Relaxed structures: Cd3ZnSe4

In Cd3ZnSe4, one Cd atom in 12 (site 1 of 3) was replaced by Ga, Ag or In. All runs used one cell of 32 atoms, in which the atoms and the lattice relaxed.

Ga substituting for Cd (site 1 of 3) in Cd3ZnSe4 (P3m1), 1 in 12, relaxed in PBEsol (GPAW):
{"group": "P3m1", "cell": {"a": 8.41, "c": 13.861}, "sites": [["Cd", "1b", "1/3", "2/3", 0.5125], ["Cd", "1b", "1/3", "2/3", 0.9902], ["Cd", "3d", 0.0035, 0.5017, 0.253], ["Cd", "3d", 0.3315, 0.1657, 0.5086], ["Cd", "3d", 0.3319, 0.1659, 0.9949], ["Ga", "1a", 0, 0, 0.2483], ["Se", "1a", 0, 0, 0.4302], ["Se", "1a", 0, 0, 0.9253], ["Se", "1b", "1/3", "2/3", 0.1803], ["Se", "1b", "1/3", "2/3", 0.7013], ["Se", "3d", 0.0011, 0.5006, 0.4411], ["Se", "3d", 0.323, 0.1615, 0.1868], ["Se", "3d", 0.3324, 0.1662, 0.6981], ["Se", "3d", 0.5012, 0.0025, 0.926], ["Zn", "1a", 0, 0, 0.7479], ["Zn", "3d", 0.5006, 0.0012, 0.7484]]}

Ag substituting for Cd (site 1 of 3) in Cd3ZnSe4 (P3m1), 1 in 12, relaxed in PBEsol (GPAW):
{"group": "P3m1", "cell": {"a": 8.362, "c": 13.921}, "sites": [["Ag", "1a", 0, 0, 0.2532], ["Cd", "1b", "1/3", "2/3", 0.5075], ["Cd", "1b", "1/3", "2/3", 0.9957], ["Cd", "3d", 0.3292, 0.1646, 0.5105], ["Cd", "3d", 0.3343, 0.1671, 0.9956], ["Cd", "3d", 0.5019, 0.0038, 0.251], ["Se", "1a", 0, 0, 0.4373], ["Se", "1a", 0, 0, 0.9255], ["Se", "1b", "1/3", "2/3", 0.1837], ["Se", "1b", "1/3", "2/3", 0.697], ["Se", "3d", 0.0005, 0.5003, 0.9248], ["Se", "3d", 0.3271, 0.1636, 0.1826], ["Se", "3d", 0.3335, 0.1667, 0.6992], ["Se", "3d", 0.501, 0.002, 0.4393], ["Zn", "1a", 0, 0, 0.75], ["Zn", "3d", 0.0008, 0.5004, 0.7492]]}

In substituting for Cd (site 1 of 3) in Cd3ZnSe4 (P3m1), 1 in 12, relaxed in PBEsol (GPAW):
{"group": "P3m1", "cell": {"a": 8.434, "c": 13.959}, "sites": [["Cd", "1b", "1/3", "2/3", 0.5118], ["Cd", "1b", "1/3", "2/3", 0.9931], ["Cd", "3d", 0.0032, 0.5016, 0.254], ["Cd", "3d", 0.3339, 0.167, 0.9908], ["Cd", "3d", 0.3357, 0.1679, 0.5114], ["In", "1a", 0, 0, 0.2507], ["Se", "1a", 0, 0, 0.4415], ["Se", "1a", 0, 0, 0.9246], ["Se", "1b", "1/3", "2/3", 0.1822], ["Se", "1b", "1/3", "2/3", 0.6997], ["Se", "3d", 0.0006, 0.5003, 0.4412], ["Se", "3d", 0.0008, 0.5004, 0.9248], ["Se", "3d", 0.3334, 0.1667, 0.6995], ["Se", "3d", 0.3364, 0.1682, 0.1815], ["Zn", "1a", 0, 0, 0.748], ["Zn", "3d", 0.0002, 0.5001, 0.7485]]}
